Tm2Co6Ga3 (R-3c)

The starting structure is that of Eu2Au6Al3 (R-3c), with Eu replaced by Tm, Au replaced by Co, and Al replaced by Ga.

VASP relaxed the atoms and the lattice in PBE, with PBE PAW potentials (Co, Ga_d, Tm_3), a 520 eV cutoff, Gaussian smearing of 0.1 eV and 4×4×4 k-points along the computed cell's own vectors. The spins are collinear and spin–orbit coupling is left out, so no moment has an orbital part. An atom's moment is the part within a sphere round it, so the atoms' moments needn't add up to the cell's. In a test, such moments on V to Ni lay typically 0.2 to 0.4 μB from measured ordered moments. In a test, a search of spin orders like the one below ended with antiparallel spins for three in four known antiferromagnets, and with parallel ones for seven in eight ferromagnets.

Computing times, on virtual CPUs of a shared Intel Xeon server
Method | k-points | Work | Runs | Total CPU time
PBE (VASP) | 4×4×4 | 1 cell of 22 atoms, relaxed | 4 | 5.9 h
A total includes any relaxation, mostly from another method's geometry, and further runs for band edges, spin states, other properties or references, whose cells and meshes can differ.

The 4f electrons of Tm are frozen in the core, as in Tm³⁺, so no computed moment includes theirs. By Hund's rules the free ion has 7 μB, from spin and orbit together, and a crystal's field can lower that. The PBE formation energy is against the pure elements, each relaxed by the same method, and has no fitted corrections. In a test on known compounds, such values lay typically 0.05 eV per atom from measured enthalpies, and over 0.18 in one case of ten. It doesn't show whether the crystal is stable against other compounds.

The crystal is trigonal (R-3c). Its 22-atom cell in JSON:
{"lattice_angstrom": [[3.7709, 2.1771, 6.6859], [-3.7709, 2.1771, 6.6859], [0.0, -4.3542, 6.6859]], "species": ["Co", "Co", "Co", "Co", "Co", "Co", "Co", "Co", "Co", "Co", "Co", "Co", "Ga", "Ga", "Ga", "Ga", "Ga", "Ga", "Tm", "Tm", "Tm", "Tm"], "fractional": [[0.7724, 0.1648, 0.5047], [0.1648, 0.5047, 0.7724], [0.5047, 0.7724, 0.1648], [0.0047, 0.6648, 0.2724], [0.6648, 0.2724, 0.0047], [0.2724, 0.0047, 0.6648], [0.2276, 0.8352, 0.4953], [0.8352, 0.4953, 0.2276], [0.4953, 0.2276, 0.8352], [0.9953, 0.3352, 0.7276], [0.3352, 0.7276, 0.9953], [0.7276, 0.9953, 0.3352], [0.0408, 0.25, 0.4592], [0.25, 0.4592, 0.0408], [0.4592, 0.0408, 0.25], [0.9592, 0.75, 0.5408], [0.75, 0.5408, 0.9592], [0.5408, 0.9592, 0.75], [0.0989, 0.0989, 0.0989], [0.5989, 0.5989, 0.5989], [0.9011, 0.9011, 0.9011], [0.4011, 0.4011, 0.4011]]}

Spin moments in μB, without the 4f electrons of Tm, in the same order of atoms:
PBE: 1.18 1.18 1.18 1.18 1.18 1.18 1.18 1.18 1.18 1.18 1.18 1.18 −0.04 −0.04 −0.04 −0.04 −0.04 −0.04 −0.21 −0.21 −0.21 −0.21

Property | Method and value
Net spin moment of the 22-atom cell, without the 4f electrons of Tm | PBE gives 12.69 μB
Formation energy | PBE gives −0.214 eV/atom
Volume | PBE gives 14.97 Å³ per atom

In PBE the state given has parallel spins, and no gap or one of under 0.1 eV. Its spins started with sizes of 2.5 μB on Co. The crystal was first relaxed from a start with parallel spins, and two other patterns of signs were then tried at that geometry. The first state is the one given. The nearest other had no atom with a moment of 0.1 μB or more, with a net moment of 0.00 μB for this cell, and lay 103 meV per atom of Co above it. An order that wasn't tried may lie lower. The relaxation kept the symmetry of the atoms and their starting spins. Any distortions of under 0.02 Å were then averaged out.